Crystal record: ZrTaFeAl3 (R3m)

ZrTaFeAl3 was derived from Zr2FeAl3 (R-3m) by replacing 50% of the Zr by Ti in an ordered pattern, then replacing Ti by Ta.

We optimised the atoms and lattice with plane-wave r2SCAN in our DFT code, keeping the symmetry. For comparison we relaxed it with the hybrid HSE06 (our DFT code) and PBEsol (our DFT code).

Computing times, on virtual CPUs of a shared AMD EPYC server
Method | k-points | One run
r2SCAN (our DFT code) | 9×9×9 | 2.4 min on 1 CPU
PBEsol (our DFT code) | 9×9×9 | 73 s on 1 CPU
r2SCAN (our DFT code, second run) | 9×9×9 | 77 s on 1 CPU
rMS-RPBEl (VASP) | 9×9×9 | not given
HSE06 (our DFT code) | 7×7×7 | 80 s on 6 CPUs
PBEsol+DMFT (w2dynamics) | 10×10×10 | not given
One run is the wall time to compute the 6-atom cell from scratch, at fixed geometry with those k-points, plus any analysis of its bands, orbitals and charges, which differs between methods. DMFT's k-points and times are for primitive cells, which can have fewer atoms, and one run covers its bands and all the iterations of its loop.

r2SCAN tends to overstate a metal's moments. HSE06 tends to make a metal's bands too wide and its moments too large, so a GGA is often nearer to measurement. The density of states is a broadened average over interpolated bands, and can be 20% or more from the value at the Fermi level itself. Bulk ZrTaFeAl3 was computed with parallel spins. At its relaxed geometry under PBEsol, the lower of two antiparallel starts ends within 15 meV per magnetic atom, so the true order is left open. That test may not hold for r2SCAN, which finds much larger moments.

The crystal is trigonal (R3m). Its primitive cell in extended XYZ format, in Å:
6
Lattice="2.586 1.493 4.1235 -2.586 1.493 4.1235 0 -2.986 4.1235" pbc="T T T"
Al 0 -1.487 2.068
Al 1.288 0.744 2.068
Al -1.288 0.744 2.068
Fe 0 0 0.007
Ta 0 0 4.615
Zr 0 0 7.729

Property | r2SCAN | HSE06 | PBEsol
Formation energy (eV/atom) | −0.416 | −0.403 | −0.382
Spin moment per atom (μB) | 0.44 | 0.53 | 0.31
Volume per atom (Å³) | 15.92 | 16.12 | 15.46
Bulk modulus (GPa) | n/a | n/a | 146
Density of states at E_F (states/eV per atom) | 0.55 | 0.42 | 0.82
Shear modulus (GPa) | n/a | n/a | 98

It has no band gap in r2SCAN. It has none in HSE06 either. The force field EAM disagrees on the shear modulus, giving 45 GPa. Dynamical mean-field theory (PBEsol+DMFT in w2dynamics; U = 6.6 eV and J = 0.82 eV on Fe d) describes the paramagnet at 600 K. Such results depend on U and J. The paramagnet is a metal whose quasiparticles are damped, so its mass enhancement is rough. It has a mass enhancement of 2.2 and unscreened d moments of up to 1.3 μB.

At 0 K, r2SCAN finds no imaginary vibration at the zone centre, though HSE06 finds it unstable, with imaginary vibration at the zone centre (down to 266i cm⁻¹).